Cubic Y3GeC from first principles

This crystal was derived from Y3SnC (Pm-3m) by replacing Sn by Ge.

The geometry is from r2SCAN (VASP, 520 eV cutoff) under symmetry constraints. Values from the hybrid HSE06 (VASP), PBEsol (Quantum ESPRESSO) and the machine-learned potential PET-OMat-S follow a separate relaxation.

Computing times, on virtual CPUs of a shared Intel Xeon server
Method | k-points | One run
r2SCAN (VASP) | 8×8×8 | not given
r2SCAN (GPAW) | 8×8×8 | 2.3 min on 2 CPUs
PBEsol (Quantum ESPRESSO) | 8×8×8 | not given
TM (VASP) | 8×8×8 | not given
rSCAN (VASP) | 8×8×8 | not given
HSE06 (VASP) | 6×6×6 | not given
PET-OMat-S | n/a | under 1 s on 1 CPU
One run is the wall time to compute the 5-atom cell from scratch, at fixed geometry with those k-points, plus any analysis of its bands, orbitals and charges, which differs between methods. HSE06 (VASP) takes its exact exchange from every second k-point along each axis.

The formation energy's elemental references include diamond-cubic C. HSE06 tends to make a metal's bands too wide and its moments too large, so a GGA is often nearer to measurement. The density of states is a broadened average over interpolated bands, and can be 20% or more from the value at the Fermi level itself.

data_Y3GeC
_symmetry_space_group_name_H-M 'Pm-3m'
_symmetry_Int_Tables_number 221
_cell_length_a 4.809
_cell_length_b 4.809
_cell_length_c 4.809
_cell_angle_alpha 90
_cell_angle_beta 90
_cell_angle_gamma 90
loop_
_atom_site_label
_atom_site_fract_x
_atom_site_fract_y
_atom_site_fract_z
C1 0.5 0.5 0.5
Y1 0 0.5 0.5
Ge1 0 0 0

Property | Method and value
Formation energy (eV/atom) | r2SCAN gives −0.715, HSE06 gives −0.684, PBEsol gives −0.615, PET-OMat-S gives −0.603
Volume per atom (Å³) | r2SCAN gives 22.25, HSE06 gives 22.14, PBEsol gives 21.59, PET-OMat-S gives 22.32
Bulk modulus (GPa) | PET-OMat-S gives 81
Density of states at E_F (states/eV per atom) | r2SCAN gives 0.42, HSE06 gives 0.35, PBEsol gives 0.42

It has no band gap in r2SCAN, and the states at the Fermi level are mainly Y d. It has none in HSE06 either.

At 0 K, PET-OMat-S finds it unstable, with imaginary vibration in a supercell of 40 atoms (down to 47i cm⁻¹).